Relaxed structures: GeSi2C3

In GeSi2C3, every Si atom was replaced by Zr, Sn or Hf. Each began in the structure of GeSi2C3, and the atoms and the lattice relaxed within its symmetry.

GeSi2C3 (P3m1), relaxed in LDA (GPAW):
{"group": "P3m1", "cell": {"a": 3.114, "c": 15.303}, "sites": [["C", "1a", 0, 0, 0.3709], ["C", "1a", 0, 0, 0.8821], ["C", "1b", "1/3", "2/3", 0.0449], ["C", "1b", "1/3", "2/3", 0.7084], ["C", "1c", "2/3", "1/3", 0.208], ["C", "1c", "2/3", "1/3", 0.534], ["Ge", "1b", "1/3", "2/3", 0.8365], ["Ge", "1c", "2/3", "1/3", 0.6634], ["Si", "1a", 0, 0, 0.0047], ["Si", "1a", 0, 0, 0.4943], ["Si", "1b", "1/3", "2/3", 0.1679], ["Si", "1c", "2/3", "1/3", 0.3309]]}

GeSi2C3 (P3m1), relaxed in r2SCAN-L (VASP):
{"group": "P3m1", "cell": {"a": 3.13, "c": 15.395}, "sites": [["C", "1a", 0, 0, 0.3708], ["C", "1a", 0, 0, 0.8827], ["C", "1b", "1/3", "2/3", 0.0453], ["C", "1b", "1/3", "2/3", 0.7084], ["C", "1c", "2/3", "1/3", 0.2081], ["C", "1c", "2/3", "1/3", 0.5335], ["Ge", "1b", "1/3", "2/3", 0.8368], ["Ge", "1c", "2/3", "1/3", 0.6632], ["Si", "1a", 0, 0, 0.005], ["Si", "1a", 0, 0, 0.4939], ["Si", "1b", "1/3", "2/3", 0.168], ["Si", "1c", "2/3", "1/3", 0.3307]]}

GeZr2C3 (P3m1), relaxed in PBEsol (our DFT code):
{"group": "P3m1", "cell": {"a": 3.448, "c": 17.192}, "sites": [["C", "1a", 0, 0, 0.3841], ["C", "1a", 0, 0, 0.8593], ["C", "1b", "1/3", "2/3", 0.0337], ["C", "1b", "1/3", "2/3", 0.7085], ["C", "1c", "2/3", "1/3", 0.2091], ["C", "1c", "2/3", "1/3", 0.5567], ["Ge", "1b", "1/3", "2/3", 0.8247], ["Ge", "1c", "2/3", "1/3", 0.6721], ["Zr", "1a", 0, 0, 0.5109], ["Zr", "1a", 0, 0, 0.9888], ["Zr", "1b", "1/3", "2/3", 0.1615], ["Zr", "1c", "2/3", "1/3", 0.3368]]}

GeZr2C3 (P3m1), relaxed in r2SCAN-L (VASP):
{"group": "P3m1", "cell": {"a": 3.482, "c": 17.279}, "sites": [["C", "1a", 0, 0, 0.3841], ["C", "1a", 0, 0, 0.8595], ["C", "1b", "1/3", "2/3", 0.0339], ["C", "1b", "1/3", "2/3", 0.7081], ["C", "1c", "2/3", "1/3", 0.2093], ["C", "1c", "2/3", "1/3", 0.556], ["Ge", "1b", "1/3", "2/3", 0.8242], ["Ge", "1c", "2/3", "1/3", 0.6713], ["Zr", "1a", 0, 0, 0.5111], ["Zr", "1a", 0, 0, 0.9891], ["Zr", "1b", "1/3", "2/3", 0.1622], ["Zr", "1c", "2/3", "1/3", 0.3374]]}

GeSn2C3 (P3m1), relaxed in r2SCAN (our DFT code):
{"group": "P3m1", "cell": {"a": 3.461, "c": 17.0}, "sites": [["C", "1a", 0, 0, 0.3823], ["C", "1a", 0, 0, 0.8602], ["C", "1b", "1/3", "2/3", 0.0357], ["C", "1b", "1/3", "2/3", 0.7076], ["C", "1c", "2/3", "1/3", 0.209], ["C", "1c", "2/3", "1/3", 0.5557], ["Ge", "1b", "1/3", "2/3", 0.8241], ["Ge", "1c", "2/3", "1/3", 0.6711], ["Sn", "1a", 0, 0, 0.5102], ["Sn", "1a", 0, 0, 0.9899], ["Sn", "1b", "1/3", "2/3", 0.1635], ["Sn", "1c", "2/3", "1/3", 0.3368]]}

GeSn2C3 (P3m1), relaxed in PBEsol (our DFT code):
{"group": "P3m1", "cell": {"a": 3.453, "c": 16.961}, "sites": [["C", "1a", 0, 0, 0.3823], ["C", "1a", 0, 0, 0.8602], ["C", "1b", "1/3", "2/3", 0.0357], ["C", "1b", "1/3", "2/3", 0.7076], ["C", "1c", "2/3", "1/3", 0.209], ["C", "1c", "2/3", "1/3", 0.5557], ["Ge", "1b", "1/3", "2/3", 0.8244], ["Ge", "1c", "2/3", "1/3", 0.6713], ["Sn", "1a", 0, 0, 0.5101], ["Sn", "1a", 0, 0, 0.9898], ["Sn", "1b", "1/3", "2/3", 0.1634], ["Sn", "1c", "2/3", "1/3", 0.3367]]}

GeSn2C3 (P3m1), relaxed in r2SCAN-L (VASP):
{"group": "P3m1", "cell": {"a": 3.471, "c": 17.043}, "sites": [["C", "1a", 0, 0, 0.3822], ["C", "1a", 0, 0, 0.8605], ["C", "1b", "1/3", "2/3", 0.0359], ["C", "1b", "1/3", "2/3", 0.7075], ["C", "1c", "2/3", "1/3", 0.2092], ["C", "1c", "2/3", "1/3", 0.5553], ["Ge", "1b", "1/3", "2/3", 0.8244], ["Ge", "1c", "2/3", "1/3", 0.6708], ["Sn", "1a", 0, 0, 0.5099], ["Sn", "1a", 0, 0, 0.9901], ["Sn", "1b", "1/3", "2/3", 0.1637], ["Sn", "1c", "2/3", "1/3", 0.3368]]}

GeHf2C3 (P3m1), relaxed in PBEsol (our DFT code):
{"group": "P3m1", "cell": {"a": 3.431, "c": 17.001}, "sites": [["C", "1a", 0, 0, 0.3829], ["C", "1a", 0, 0, 0.8613], ["C", "1b", "1/3", "2/3", 0.0347], ["C", "1b", "1/3", "2/3", 0.7081], ["C", "1c", "2/3", "1/3", 0.2092], ["C", "1c", "2/3", "1/3", 0.5544], ["Ge", "1b", "1/3", "2/3", 0.8255], ["Ge", "1c", "2/3", "1/3", 0.6712], ["Hf", "1a", 0, 0, 0.5094], ["Hf", "1a", 0, 0, 0.9903], ["Hf", "1b", "1/3", "2/3", 0.1625], ["Hf", "1c", "2/3", "1/3", 0.3368]]}

GeHf2C3 (P3m1), relaxed in LDA (GPAW):
{"group": "P3m1", "cell": {"a": 3.407, "c": 16.901}, "sites": [["C", "1a", 0, 0, 0.3828], ["C", "1a", 0, 0, 0.8614], ["C", "1b", "1/3", "2/3", 0.0347], ["C", "1b", "1/3", "2/3", 0.7081], ["C", "1c", "2/3", "1/3", 0.2091], ["C", "1c", "2/3", "1/3", 0.5544], ["Ge", "1b", "1/3", "2/3", 0.8257], ["Ge", "1c", "2/3", "1/3", 0.6713], ["Hf", "1a", 0, 0, 0.5093], ["Hf", "1a", 0, 0, 0.9903], ["Hf", "1b", "1/3", "2/3", 0.1623], ["Hf", "1c", "2/3", "1/3", 0.3367]]}

GeHf2C3 (P3m1), relaxed in r2SCAN-L (VASP):
{"group": "P3m1", "cell": {"a": 3.459, "c": 17.053}, "sites": [["C", "1a", 0, 0, 0.3826], ["C", "1a", 0, 0, 0.8617], ["C", "1b", "1/3", "2/3", 0.0349], ["C", "1b", "1/3", "2/3", 0.7079], ["C", "1c", "2/3", "1/3", 0.2091], ["C", "1c", "2/3", "1/3", 0.5536], ["Ge", "1b", "1/3", "2/3", 0.8255], ["Ge", "1c", "2/3", "1/3", 0.6705], ["Hf", "1a", 0, 0, 0.5094], ["Hf", "1a", 0, 0, 0.9907], ["Hf", "1b", "1/3", "2/3", 0.163], ["Hf", "1c", "2/3", "1/3", 0.3372]]}
